Crystal record: TaMo3Te8 (P-6m2)

This crystal was modelled from WMo3Te8 (P-6m2; itself made from MoTe2 by substitution) by replacing W by Ta.

How was it computed?
We optimised the atoms and lattice with plane-wave rev-vdW-DF2 in VASP, keeping the symmetry. We then ran r2SCAN (GPAW) on the result.

Computing times, on virtual CPUs of a shared server
Method | k-points | One run
rev-vdW-DF2 (VASP) | 11×11×1 | not given
r2SCAN (GPAW) | 11×11×1 | 2.5 min on 8 CPUs
One run is the wall time to compute the 12-atom cell from scratch, at fixed geometry with those k-points, plus any analysis of its bands, orbitals and charges, which differs between methods.

The density of states is a broadened average over interpolated bands, and can be 20% or more from the value at the Fermi level itself. The orbitals' densities at the program's own Fermi level add up to more than the rev-vdW-DF2 density of states. Two such values in three are over 10% too low, and some by half.

Where are the atoms?
data_TaMo3Te8
_symmetry_space_group_name_H-M 'P-6m2'
_symmetry_Int_Tables_number 187
_cell_length_a 3.57
_cell_length_b 3.57
_cell_length_c 27.981
_cell_angle_alpha 90
_cell_angle_beta 90
_cell_angle_gamma 120
loop_
_atom_site_label
_atom_site_fract_x
_atom_site_fract_y
_atom_site_fract_z
Mo1 0.6667 0.3333 0.2502
Mo2 0.3333 0.6667 0.5
Te1 0.6667 0.3333 0.4356
Te2 0.3333 0.6667 0.1858
Te3 0.3333 0.6667 0.3146
Te4 0.6667 0.3333 0.067
Ta1 0.3333 0.6667 0

What does the calculation predict?
Property | rev-vdW-DF2 | r2SCAN
Formation energy (eV/atom) | −0.263 | n/a
Volume per atom (Å³) | 25.73 | n/a
Density of states within 0.4 eV of E_F (states/eV per atom) | 0.27 | 0.23

It has no band gap in rev-vdW-DF2, and the states at the Fermi level are mainly Ta d and Te p.